Relaxed structures: Fe3CoMnNi

Biaxial strain was applied to Fe3CoMnNi in the (001) plane. Positive strain is tensile. The atoms and the rest of the lattice relaxed, so that the only stress is the imposed one.

Fe3CoMnNi (P4mm), spin-polarized, relaxed in PBEsol (GPAW):
{"group": "P4mm", "cell": {"a": 2.804, "c": 8.4}, "sites": [["Co", "1b", 0.5, 0.5, 0.1673], ["Fe", "1a", 0, 0, 0.3325], ["Fe", "1a", 0, 0, 0.6708], ["Fe", "1a", 0, 0, 0.9987], ["Mn", "1b", 0.5, 0.5, 0.8307], ["Ni", "1b", 0.5, 0.5, 0.5]]}

Fe3CoMnNi (P4mm), -1.6% biaxial strain in the (001) plane, spin-polarized, relaxed in PBEsol (GPAW):
{"group": "P4mm", "cell": {"a": 2.759, "c": 8.646}, "sites": [["Co", "1b", 0.5, 0.5, 0.1649], ["Fe", "1a", 0, 0, 0.3307], ["Fe", "1a", 0, 0, 0.6724], ["Fe", "1a", 0, 0, 0.9987], ["Mn", "1b", 0.5, 0.5, 0.8318], ["Ni", "1b", 0.5, 0.5, 0.5015]]}

Fe3CoMnNi (P4mm), -0.8% biaxial strain in the (001) plane, spin-polarized, relaxed in PBEsol (GPAW):
{"group": "P4mm", "cell": {"a": 2.781, "c": 8.515}, "sites": [["Co", "1b", 0.5, 0.5, 0.1663], ["Fe", "1a", 0, 0, 0.3317], ["Fe", "1a", 0, 0, 0.6715], ["Fe", "1a", 0, 0, 0.9988], ["Mn", "1b", 0.5, 0.5, 0.8311], ["Ni", "1b", 0.5, 0.5, 0.5006]]}

Fe3CoMnNi (P4mm), +0.8% biaxial strain in the (001) plane, spin-polarized, relaxed in PBEsol (GPAW):
{"group": "P4mm", "cell": {"a": 2.826, "c": 8.297}, "sites": [["Co", "1b", 0.5, 0.5, 0.168], ["Fe", "1a", 0, 0, 0.3331], ["Fe", "1a", 0, 0, 0.6702], ["Fe", "1a", 0, 0, 0.9986], ["Mn", "1b", 0.5, 0.5, 0.8304], ["Ni", "1b", 0.5, 0.5, 0.4997]]}

Fe3CoMnNi (P4mm), +1.6% biaxial strain in the (001) plane, spin-polarized, relaxed in PBEsol (GPAW):
{"group": "P4mm", "cell": {"a": 2.848, "c": 8.189}, "sites": [["Co", "1b", 0.5, 0.5, 0.1685], ["Fe", "1a", 0, 0, 0.3337], ["Fe", "1a", 0, 0, 0.6697], ["Fe", "1a", 0, 0, 0.9984], ["Mn", "1b", 0.5, 0.5, 0.8301], ["Ni", "1b", 0.5, 0.5, 0.4995]]}

Fe3CoMnNi (P4mm), +1.6% biaxial strain in the (001) plane, other dimensions held, spin-polarized, relaxed in PBEsol (GPAW):
{"group": "P4mm", "cell": {"a": 2.848, "c": 8.401}, "sites": [["Co", "1b", 0.5, 0.5, 0.1677], ["Fe", "1a", 0, 0, 0.3325], ["Fe", "1a", 0, 0, 0.6705], ["Fe", "1a", 0, 0, 0.9983], ["Mn", "1b", 0.5, 0.5, 0.831], ["Ni", "1b", 0.5, 0.5, 0.4999]]}
